PdPtAgAl (I4/mmm)

PdPtAgAl was derived from Pt2AgGa (P4/mmm) by replacing 50% of the Pt by Pd in an ordered pattern, then replacing Ga by Al.

The DFT code relaxed the cell in r2SCAN, with the DFT code's soft PAW datasets, plane waves to 500 eV, Gaussian smearing of 0.1 eV. A copy was also relaxed with the hybrid HSE06, PBEsol and the machine-learned potential SevenNet-0.

Computing times, on virtual CPUs of a shared AMD EPYC server
Method | k-points | One run
r2SCAN | 9×9×9 | 84 s on 1 CPU
PBEsol | 9×9×9 | 45 s on 1 CPU
r2SCAN+SOC | 9×9×9 | 1.7 min on 2 CPUs
HSE06 | 7×7×7 | 60 s on 6 CPUs
SevenNet-0 | n/a | under 1 s on 1 CPU
PBEsol+DMFT (w2dynamics) | 8×8×8 | not given
One run is the wall time to compute the 8-atom cell from scratch, at fixed geometry with those k-points, plus any analysis of its bands, orbitals and charges, which differs between methods. DMFT's k-points and times are for primitive cells, which can have fewer atoms, and one run covers its bands and all the iterations of its loop.

HSE06 tends to make a metal's bands too wide and its moments too large, so a GGA is often nearer to measurement. The density of states is a broadened average over interpolated bands, and can be 20% or more from the value at the Fermi level itself.

The crystal is tetragonal (I4/mmm). Its primitive cell in fractional coordinates:
a, b, c = 4.096, 4.096, 7.777 Å; α, β, γ = 105.27°, 105.27°, 90°
Al 0.25 0.75 0.5
Al 0.75 0.25 0.5
Ag 0 0.5 0
Ag 0.5 0 0
Pd 0.1394 0.1394 0.2787
Pd 0.8606 0.8606 0.7213
Pt 0.6444 0.6444 0.2888
Pt 0.3556 0.3556 0.7112

Property | r2SCAN | HSE06 | PBEsol | SevenNet-0
Formation energy (eV/atom) | −0.679 | −0.779 | −0.641 | −0.670
Volume per atom (Å³) | 15.14 | 15.19 | 14.83 | 15.52
Bulk modulus (GPa) | n/a | n/a | 173 | 161
Density of states at E_F (states/eV per atom) | 0.26 | 0.21 | 0.26 | n/a
Shear modulus (GPa) | n/a | n/a | 63 | 32
Debye temperature from elasticity (K) | n/a | n/a | 309 | 223
Highest phonon at Γ (cm⁻¹) | 348 | 346 | 353 | 362

It has no band gap in r2SCAN. It has none in HSE06 either. Dynamical mean-field theory (PBEsol+DMFT in w2dynamics; U = 5.1 eV and J = 0.7 eV on Pd d) describes the paramagnet at 600 K. Such results depend on U and J. The paramagnet is a Fermi liquid. It has a mass enhancement of 1.0 and no large unscreened d moment.

At 0 K, r2SCAN finds no imaginary vibration at the zone centre.